Relaxed structures: Zr2Mo2C3Si

A uniaxial stress strained Zr2Mo2C3Si along [0001]. Positive strain is tensile. Indices refer to the conventional cell of the ordered crystal (P63mc). The atoms and the rest of the lattice relaxed, so that the only stress is the imposed one.

Zr2Mo2C3Si (P63mc), relaxed in PBEsol:
{"group": "P6_3mc", "cell": {"a": 3.174, "c": 23.102}, "sites": [["C", "2a", 0, 0, 0.0039], ["C", "2b", "1/3", "2/3", 0.6083], ["C", "2b", "1/3", "2/3", 0.883], ["Mo", "2a", 0, 0, 0.3351], ["Mo", "2b", "1/3", "2/3", 0.0573], ["Si", "2b", "1/3", "2/3", 0.256], ["Zr", "2a", 0, 0, 0.1633], ["Zr", "2b", "1/3", "2/3", 0.443]]}

Zr2Mo2C3Si (P63mc), -1% uniaxial strain along [0001], relaxed in r2SCAN:
{"group": "P6_3mc", "cell": {"a": 3.215, "c": 22.92}, "sites": [["C", "2a", 0, 0, 0.0038], ["C", "2b", "1/3", "2/3", 0.609], ["C", "2b", "1/3", "2/3", 0.8825], ["Mo", "2a", 0, 0, 0.3338], ["Mo", "2b", "1/3", "2/3", 0.0578], ["Si", "2b", "1/3", "2/3", 0.2562], ["Zr", "2a", 0, 0, 0.1642], ["Zr", "2b", "1/3", "2/3", 0.4427]]}

Zr2Mo2C3Si (P63mc), -1% uniaxial strain along [0001], relaxed in PBEsol:
{"group": "P6_3mc", "cell": {"a": 3.183, "c": 22.87}, "sites": [["C", "2a", 0, 0, 0.0039], ["C", "2b", "1/3", "2/3", 0.6086], ["C", "2b", "1/3", "2/3", 0.8828], ["Mo", "2a", 0, 0, 0.3346], ["Mo", "2b", "1/3", "2/3", 0.0575], ["Si", "2b", "1/3", "2/3", 0.2559], ["Zr", "2a", 0, 0, 0.1637], ["Zr", "2b", "1/3", "2/3", 0.4429]]}

Zr2Mo2C3Si (P63mc), -2% uniaxial strain along [0001], relaxed in r2SCAN:
{"group": "P6_3mc", "cell": {"a": 3.225, "c": 22.688}, "sites": [["C", "2a", 0, 0, 0.0038], ["C", "2b", "1/3", "2/3", 0.6093], ["C", "2b", "1/3", "2/3", 0.8823], ["Mo", "2a", 0, 0, 0.3333], ["Mo", "2b", "1/3", "2/3", 0.058], ["Si", "2b", "1/3", "2/3", 0.2561], ["Zr", "2a", 0, 0, 0.1647], ["Zr", "2b", "1/3", "2/3", 0.4425]]}

Zr2Mo2C3Si (P63mc), -2% uniaxial strain along [0001], relaxed in PBEsol:
{"group": "P6_3mc", "cell": {"a": 3.193, "c": 22.639}, "sites": [["C", "2a", 0, 0, 0.004], ["C", "2b", "1/3", "2/3", 0.6089], ["C", "2b", "1/3", "2/3", 0.8825], ["Mo", "2a", 0, 0, 0.3342], ["Mo", "2b", "1/3", "2/3", 0.0577], ["Si", "2b", "1/3", "2/3", 0.2558], ["Zr", "2a", 0, 0, 0.1642], ["Zr", "2b", "1/3", "2/3", 0.4428]]}

Zr2Mo2C3Si (P63mc), -3% uniaxial strain along [0001], relaxed in r2SCAN:
{"group": "P6_3mc", "cell": {"a": 3.236, "c": 22.457}, "sites": [["C", "2a", 0, 0, 0.0039], ["C", "2b", "1/3", "2/3", 0.6096], ["C", "2b", "1/3", "2/3", 0.882], ["Mo", "2a", 0, 0, 0.3328], ["Mo", "2b", "1/3", "2/3", 0.0581], ["Si", "2b", "1/3", "2/3", 0.256], ["Zr", "2a", 0, 0, 0.1652], ["Zr", "2b", "1/3", "2/3", 0.4424]]}

Zr2Mo2C3Si (P63mc), -3% uniaxial strain along [0001], relaxed in PBEsol:
{"group": "P6_3mc", "cell": {"a": 3.204, "c": 22.408}, "sites": [["C", "2a", 0, 0, 0.004], ["C", "2b", "1/3", "2/3", 0.6092], ["C", "2b", "1/3", "2/3", 0.8823], ["Mo", "2a", 0, 0, 0.3337], ["Mo", "2b", "1/3", "2/3", 0.0579], ["Si", "2b", "1/3", "2/3", 0.2557], ["Zr", "2a", 0, 0, 0.1647], ["Zr", "2b", "1/3", "2/3", 0.4427]]}

Zr2Mo2C3Si (P63mc), -3% uniaxial strain along [0001], other dimensions held, relaxed in r2SCAN:
{"group": "P6_3mc", "cell": {"a": 3.206, "c": 22.457}, "sites": [["C", "2a", 0, 0, 0.0039], ["C", "2b", "1/3", "2/3", 0.6096], ["C", "2b", "1/3", "2/3", 0.8821], ["Mo", "2a", 0, 0, 0.3328], ["Mo", "2b", "1/3", "2/3", 0.0581], ["Si", "2b", "1/3", "2/3", 0.2558], ["Zr", "2a", 0, 0, 0.1653], ["Zr", "2b", "1/3", "2/3", 0.4424]]}

Zr2Mo2C3Si (P63mc), -3% uniaxial strain along [0001], other dimensions held, relaxed in PBEsol:
{"group": "P6_3mc", "cell": {"a": 3.174, "c": 22.408}, "sites": [["C", "2a", 0, 0, 0.004], ["C", "2b", "1/3", "2/3", 0.6092], ["C", "2b", "1/3", "2/3", 0.8823], ["Mo", "2a", 0, 0, 0.3336], ["Mo", "2b", "1/3", "2/3", 0.0578], ["Si", "2b", "1/3", "2/3", 0.2556], ["Zr", "2a", 0, 0, 0.1648], ["Zr", "2b", "1/3", "2/3", 0.4427]]}
